Relaxed structures: SrCoPdO6

The Co and Pd atoms of SrCoPdO6 were arranged in different patterns on the sites that they share. All patterns used one cell of 18 atoms with 4 of these sites, and the atoms and the lattice relaxed.

SrCoPdO6 (P312), spin-polarized, relaxed in BEEF-vdW (VASP):
{"group": "P312", "cell": {"a": 5.118, "c": 5.418}, "sites": [["Co", "1f", "2/3", "1/3", 0.5], ["O", "6l", 0.3883, 0.0192, 0.6974], ["Pd", "1d", "1/3", "2/3", 0.5], ["Sr", "1a", 0, 0, 0]]}

SrCoPdO6 (P-31c), spin-polarized, relaxed in PBEsol (VASP):
{"group": "P-31c", "cell": {"a": 5.015, "c": 10.631}, "sites": [["Co", "2d", "1/3", "2/3", 0.75], ["O", "12i", 0.0189, 0.3874, 0.8486], ["Pd", "2c", "1/3", "2/3", 0.25], ["Sr", "2b", 0, 0, 0]]}

SrCoPdO6 (P-31c), spin-polarized, relaxed in BEEF-vdW (VASP):
{"group": "P-31c", "cell": {"a": 5.119, "c": 10.83}, "sites": [["Co", "2d", "1/3", "2/3", 0.75], ["O", "12i", 0.0193, 0.3883, 0.8487], ["Pd", "2c", "1/3", "2/3", 0.25], ["Sr", "2b", 0, 0, 0]]}

SrCoPdO6 (P-31m), spin-polarized, relaxed in PBEsol (VASP):
{"group": "P-31m", "cell": {"a": 4.989, "c": 10.744}, "sites": [["Co", "2c", "1/3", "2/3", 0], ["O", "6k", 0, 0.3659, 0.604], ["O", "6k", 0, 0.3909, 0.0937], ["Pd", "2d", "1/3", "2/3", 0.5], ["Sr", "2e", 0, 0, 0.2407]]}

SrCoPdO6 (P-31m), spin-polarized, relaxed in BEEF-vdW (VASP):
{"group": "P-31m", "cell": {"a": 5.094, "c": 10.938}, "sites": [["Co", "2c", "1/3", "2/3", 0], ["O", "6k", 0, 0.3674, 0.604], ["O", "6k", 0, 0.3906, 0.0937], ["Pd", "2d", "1/3", "2/3", 0.5], ["Sr", "2e", 0, 0, 0.2425]]}
